Computed properties of TiPdAu (Cmme)

This crystal was built from TiAu2 (I4/mmm) by making a 2 + 2 superlattice of Au and Pd (110) planes.

Method
Structure relaxed by PBEsol in the program GPAW. Relaxed separately: the machine-learned potential SevenNet-0, r2SCAN (VASP) and optPBE-vdW (VASP).

Computing times, on virtual CPUs of a shared Intel Xeon server
Method | k-points | One run
PBEsol (GPAW) | 8×8×4 | 2.9 min on 8 CPUs
optPBE-vdW (VASP) | 8×8×4 | not given
r2SCAN (VASP) | 8×8×4 | not given
SevenNet-0 | n/a | under 1 s on 1 CPU
One run is the wall time to compute the 12-atom cell from scratch, at fixed geometry with those k-points, plus any analysis of its bands, orbitals and charges, which differs between methods.

optPBE-vdW is a nonlocal van der Waals functional whose exchange was fitted to molecular dimers. The density of states is a broadened average over interpolated bands, and can be 20% or more from the value at the Fermi level itself.

Structure
data_TiPdAu
_symmetry_space_group_name_H-M 'Cmme'
_symmetry_Int_Tables_number 67
_cell_length_a 4.726
_cell_length_b 8.483
_cell_length_c 9.444
_cell_angle_alpha 90
_cell_angle_beta 90
_cell_angle_gamma 90
loop_
_atom_site_label
_atom_site_fract_x
_atom_site_fract_y
_atom_site_fract_z
Ti1 0 0.25 0.6142
Ti2 0 0.25 0.137
Pd1 0 0.0906 0.3768
Au1 0 0.5872 0.1286

Properties
Method | Formation energy (eV/atom) | Volume per atom (Å³) | Density of states within 0.4 eV of E_F (states/eV per atom)
PBEsol | −0.593 | 15.78 | 0.51
SevenNet-0 | −0.555 | 16.46 | n/a
r2SCAN | −0.607 | 16.07 | 0.45
optPBE-vdW | −0.567 | 16.53 | 0.58

It has no band gap in PBEsol. The force field EAM has no result, as it relaxes the crystal to another structure.

Stability
At 0 K, SevenNet-0 finds it unstable, with imaginary vibration at the zone centre (down to 41i cm⁻¹).